Ti3Mn3Si8 (Pmm2)

The starting structure is that of V3Cr3B8 (Pmm2), with Cr replaced by Mn, V replaced by Ti, and B replaced by Si.

Method
VASP relaxed the atoms and the lattice in PBE, with PBE PAW potentials (Si, Ti_pv, Mn_pv), a 520 eV cutoff, Gaussian smearing of 0.1 eV and 8×7×1 k-points along the computed cell's own vectors. The spins are collinear and spin–orbit coupling is left out, so no moment has an orbital part. An atom's moment is the part within a sphere round it, so the atoms' moments needn't add up to the cell's. In a test, such moments on V to Ni lay typically 0.2 to 0.4 μB from measured ordered moments. In a test, a search of spin orders like the one below ended with antiparallel spins for three in four known antiferromagnets, and with parallel ones for seven in eight ferromagnets.

Computing times, on virtual CPUs of a shared Intel Xeon server
Method | k-points | Work | Runs | Total CPU time
PBE (VASP) | 8×7×1 | 1 cell of 28 atoms, relaxed | 11 | 15 h
A total includes any relaxation, mostly from another method's geometry, and further runs for band edges, spin states, other properties or references, whose cells and meshes can differ.

The PBE formation energy is against the pure elements, each relaxed by the same method, and has no fitted corrections. In a test on known compounds, such values lay typically 0.05 eV per atom from measured enthalpies, and over 0.18 in one case of ten. It doesn't show whether the crystal is stable against other compounds.

Results
Property | Method and value
Net spin moment of the 28-atom cell | PBE gives 0.00 μB
Formation energy | PBE gives −0.229 eV/atom
Volume | PBE gives 13.69 Å³ per atom

In PBE the state given has antiparallel spins that cancel, and no gap or one of under 0.1 eV. Its spins started with sizes of 4 μB on Mn. The cell was doubled to hold this order. The crystal was first relaxed from a start with parallel spins, and two other patterns of signs were then tried at that geometry. The lower lay 2 meV per atom of Mn below the first state, so it was relaxed in its turn and is the one given. The first had parallel spins, with a net moment of 5.39 μB for this cell. So small a difference leaves the true order open. The relaxation kept the symmetry of the atoms and their starting spins. Any distortions of under 0.02 Å were then averaged out.

Structure
The crystal is orthorhombic (Pmm2). Its 28-atom cell in JSON:
{"lattice_angstrom": [[0.0, -3.3082, 0.0], [-3.6735, 0.0, 0.0], [0.0, 0.0, -31.545]], "species": ["Si", "Si", "Si", "Si", "Si", "Si", "Si", "Si", "Si", "Si", "Si", "Si", "Si", "Si", "Si", "Si", "Ti", "Ti", "Ti", "Ti", "Ti", "Ti", "Mn", "Mn", "Mn", "Mn", "Mn", "Mn"], "fractional": [[0.0, 0.5, 0.7881], [0.5, 0.0, 0.5316], [0.5, 0.0, 0.9601], [0.0, 0.5, 0.717], [0.0, 0.0, 0.8343], [0.5, 0.5, 0.5855], [0.5, 0.5, 0.9141], [0.0, 0.0, 0.6717], [0.0, 0.5, 0.2881], [0.5, 0.0, 0.0316], [0.5, 0.0, 0.4601], [0.0, 0.5, 0.217], [0.0, 0.0, 0.3343], [0.5, 0.5, 0.0855], [0.5, 0.5, 0.4141], [0.0, 0.0, 0.1717], [0.0, 0.0, 0.5934], [0.0, 0.5, 0.9922], [0.5, 0.0, 0.7522], [0.0, 0.0, 0.0934], [0.0, 0.5, 0.4922], [0.5, 0.0, 0.2522], [0.0, 0.0, 0.9069], [0.5, 0.5, 0.6621], [0.5, 0.5, 0.8409], [0.0, 0.0, 0.4069], [0.5, 0.5, 0.1621], [0.5, 0.5, 0.3409]]}

Spin moments in μB, in the same order of atoms:
PBE: −0.02 0.00 −0.02 −0.02 −0.02 −0.02 −0.02 −0.01 0.02 0.00 0.02 0.02 0.02 0.02 0.02 0.01 0.03 −0.05 −0.17 −0.03 0.05 0.17 0.97 1.49 0.86 −0.97 −1.49 −0.86